Relaxed structures from a DFT study of Ru on Mo's site in MoSe2 (P63/mmc)

They can include metastable forms and reference structures, such as a clean host or a free molecule. Learned potentials proposed many of the starting structures, and made any amorphous part.

A periodic cell (Mo17RuSe36, charge -2), relaxed in DD-RSH-CAM:
54
Lattice="9.916 0 0 4.958 8.5875 0 0 0 13.0926" pbc="T T T"
Se 11.552 6.709 1.543
Se 1.758 0.89 1.585
Se 4.976 0.938 1.632
Se 6.559 3.854 1.62
Se 8.279 6.676 1.63
Se 8.321 1.027 1.742
Se 3.258 3.822 1.664
Se 4.946 6.706 1.659
Se 9.906 3.719 1.756
Ru 10.147 1.737 3.271
Mo 3.315 1.873 3.269
Mo 6.526 1.99 3.269
Mo 4.932 4.782 3.271
Mo 8.162 4.803 3.269
Mo 11.566 4.925 3.27
Mo 6.645 7.635 3.272
Mo 9.957 7.598 3.268
Mo 13.137 7.581 3.268
Se 8.322 1.026 4.797
Se 9.91 3.719 4.781
Se 4.977 0.936 4.905
Se 3.256 3.824 4.877
Se 6.563 3.854 4.92
Se 4.942 6.707 4.885
Se 8.282 6.677 4.907
Se 1.765 0.892 4.957
Se 11.561 6.716 4.992
Se 3.302 1.913 8.186
Se 6.607 1.912 8.182
Se 9.914 1.913 8.176
Se 4.953 4.777 8.179
Se 8.256 4.771 8.184
Se 11.56 4.773 8.177
Se 6.605 7.632 8.184
Se 9.913 7.638 8.182
Se 13.216 7.64 8.181
Mo 1.65 0.958 9.814
Mo 4.964 0.961 9.818
Mo 8.265 0.968 9.815
Mo 3.301 3.832 9.815
Mo 6.606 3.82 9.817
Mo 9.916 3.822 9.817
Mo 4.958 6.685 9.817
Mo 8.263 6.685 9.818
Mo 11.567 6.68 9.815
Se 3.301 1.914 11.445
Se 6.607 7.637 11.45
Se 13.215 7.641 11.45
Se 6.612 1.912 11.454
Se 9.915 1.911 11.451
Se 4.952 4.776 11.453
Se 8.258 4.772 11.451
Se 11.562 4.775 11.454
Se 9.916 7.635 11.451

A periodic cell (Mo17RuSe36, atomic moments summing to 1.9 μB), relaxed in DD-RSH-CAM:
54
Lattice="9.916 0 0 4.958 8.5875 0 0 0 13.0926" pbc="T T T"
Se 4.97 0.942 1.607
Se 3.305 3.812 1.646
Se 6.63 3.81 1.641
Se 9.921 3.866 1.64
Se 4.958 6.659 1.636
Se 8.28 6.691 1.621
Se 11.565 6.689 1.63
Se 8.285 0.949 1.675
Se 1.576 0.995 1.724
Mo 3.367 1.88 3.269
Mo 6.593 1.893 3.27
Ru 9.828 2.026 3.269
Mo 4.974 4.751 3.269
Mo 8.27 4.794 3.269
Mo 11.574 4.797 3.269
Mo 6.628 7.576 3.269
Mo 9.919 7.643 3.27
Mo 13.22 7.584 3.27
Se 1.576 0.995 4.815
Se 4.97 0.941 4.932
Se 8.285 0.949 4.864
Se 3.305 3.811 4.893
Se 6.63 3.809 4.898
Se 9.921 3.866 4.898
Se 4.958 6.658 4.903
Se 8.28 6.69 4.918
Se 11.565 6.688 4.909
Se 3.305 1.905 8.185
Se 6.613 1.906 8.186
Se 9.917 1.907 8.186
Se 4.96 4.768 8.186
Se 8.264 4.769 8.186
Se 11.571 4.769 8.186
Se 6.612 7.633 8.185
Se 9.918 7.632 8.187
Se 13.224 7.632 8.186
Mo 1.657 0.957 9.816
Mo 4.963 0.957 9.816
Mo 8.27 0.956 9.817
Mo 3.311 3.817 9.816
Mo 6.617 3.818 9.816
Mo 9.922 3.818 9.816
Mo 4.965 6.681 9.816
Mo 8.268 6.682 9.816
Mo 11.575 6.681 9.816
Se 3.306 1.905 11.448
Se 6.613 1.905 11.447
Se 9.918 1.907 11.447
Se 4.96 4.768 11.446
Se 8.265 4.769 11.446
Se 11.572 4.768 11.446
Se 6.612 7.633 11.447
Se 9.918 7.631 11.445
Se 13.224 7.631 11.447
